Ga3AlBSb5 (R3m)

This crystal was modelled from Ga3AlBN5 (R3m; itself made from GaN by substitution) by replacing N by Sb.

VASP relaxed the cell in r2SCAN, with PBE PAW potentials (B, Al, Ga_d, Sb), a 520 eV cutoff, Gaussian smearing of 0.1 eV. A copy was also relaxed with PBEsol (VASP), the machine-learned potential PET-OMAD-S and N12 (VASP).

Computing times, on virtual CPUs of a shared Intel Xeon server
Method | k-points | One run
r2SCAN (VASP) | 9×9×9 | 3.8 min on 8 CPUs
PBEsol (VASP) | 9×9×9 | 3.3 min on 4 CPUs
N12 (VASP) | 9×9×9 | 3.1 min on 4 CPUs
MS2 (VASP) | 9×9×9 | 29 min on 4 CPUs
HSE06 (VASP) | 8×8×8 | 2.4 h on 16 CPUs
PET-OMAD-S | n/a | under 1 s on 1 CPU
One run is the wall time to compute the 10-atom cell from scratch, at fixed geometry with those k-points, plus any analysis of its bands, orbitals and charges, which differs between methods. HSE06 (VASP) takes its exact exchange from every second k-point along each axis.

N12 is a nonseparable gradient functional of the Minnesota family, fitted to molecules and solids. The density of states is a broadened average over interpolated bands, and can be 20% or more from the value at the Fermi level itself.

Property | Method and value
Formation energy (eV/atom) | r2SCAN gives −0.020, PBEsol gives 0.083, PET-OMAD-S gives 0.071, N12 gives 0.082
Volume per atom (Å³) | r2SCAN gives 26.89, PBEsol gives 26.55, PET-OMAD-S gives 26.36, N12 gives 26.38
Bulk modulus (GPa) | PET-OMAD-S gives 55
Density of states at E_F (states/eV per atom) | r2SCAN gives 0.03, PBEsol gives 0.04, N12 gives 0.04

It has no band gap in r2SCAN, and the states at the Fermi level are mainly Sb p. It has none in HSE06 either.

At 0 K, PET-OMAD-S finds no imaginary vibration in a supercell of 40 atoms.

The crystal is trigonal (R3m). Its primitive cell in POSCAR format:
Ga3AlBSb5
1.0
2.1148 3.6629 0
-2.1148 3.6629 0
0 -2.4419 17.3543
B Sb Al Ga
1 5 1 3
Direct
0.2009 0.2009 0.6028
0.647 0.647 0.9409
0.2449 0.2449 0.7347
0.8545 0.8545 0.5636
0.4523 0.4523 0.357
0.0501 0.0501 0.1502
0.9988 0.9988 0.9963
0.5962 0.5962 0.7886
0.8037 0.8037 0.4111
0.4016 0.4016 0.2047